Relaxed structures: TaNbN2

In TaNbN2, every Ta atom was replaced by V or Ru. Each began in the structure of TaNbN2, and the atoms and the lattice relaxed within its symmetry.

RuNbN2 (P3m1), unstable to distortion according to a learned potential, relaxed in PBE (VASP):
{"group": "P3m1", "cell": {"a": 3.278, "c": 5.418}, "sites": [["N", "1b", "1/3", "2/3", 0.4086], ["N", "1c", "2/3", "1/3", 0.8603], ["Nb", "1b", "1/3", "2/3", 0.0406], ["Ru", "1c", "2/3", "1/3", 0.4604]]}

VNbN2 (P3m1), held on the lattice of TaNbN2, relaxed in PBE (VASP):
{"group": "P3m1", "cell": {"a": 3.17, "c": 6.062}, "sites": [["N", "1b", "1/3", "2/3", 0.3814], ["N", "1c", "2/3", "1/3", 0.8354], ["Nb", "1b", "1/3", "2/3", 0.0337], ["V", "1c", "2/3", "1/3", 0.5196]]}
